Monoclinic Hg2ZnTe3 from first principles

Hg2ZnTe3 was derived from Cd2ZnTe3 (Imm2; itself made from CdTe by substitution) by rearranging the Zn and Cd atoms into a pattern of space group Cc, then replacing Cd by Hg.

The geometry is from PBEsol (our DFT code, 420 eV cutoff) under symmetry constraints. Single-point runs followed with mBJ (VASP). Values from the machine-learned potential PET-MAD-S 1.6 follow a separate relaxation.

Computing times, on virtual CPUs of a shared Intel Xeon (Granite Rapids) server
Method | k-points | One run
PBEsol (our DFT code) | 4×4×3 | 3.2 min on 2 CPUs
mBJ (VASP) | 4×4×3 | not given
HSE06 (VASP) | 2×2×2 | not given
PET-MAD-S 1.6 | n/a | under 1 s on 1 CPU
One run is the wall time to compute the 12-atom cell from scratch, at fixed geometry with those k-points, plus any analysis of its bands, orbitals and charges, which differs between methods.

Spin-orbit coupling is left out of the properties listed below, though the crystal holds Hg and Te.

The crystal is monoclinic (Cc). Its primitive cell in extended XYZ format, in Å:
12
Lattice="-3.1688 -2.2397 -6.7551 -3.1688 -2.2542 6.7503 -6.3437 4.5024 0.0048" pbc="T T T"
Zn -6.342 0.01 -6.707
Zn -9.514 2.259 -4.546
Hg -3.178 -2.25 -0.017
Hg -6.35 -0.001 2.265
Hg -6.333 0.01 -2.312
Hg -9.505 2.254 4.565
Te -4.727 -0.102 -4.622
Te -7.878 2.36 2.27
Te -4.84 0.002 4.638
Te -8.012 2.26 -2.384
Te -11.068 -0.103 0.12
Te -4.706 0.112 -0.016

Zn has 4 Te at 2.63 to 2.65 Å; Hg has 4 Te at 2.81 to 2.82 Å.

At 0 K, PET-MAD-S 1.6 finds no imaginary vibration at the zone centre.

Method | Band gap (eV) | Formation energy (eV/atom) | Volume per atom (Å³) | Bulk modulus (GPa)
PBEsol | 0.00 | −0.226 | 32.10 | n/a
mBJ | 0.75 | n/a | n/a | n/a
PET-MAD-S 1.6 | n/a | −0.339 | 32.93 | 42

It has no band gap in PBEsol.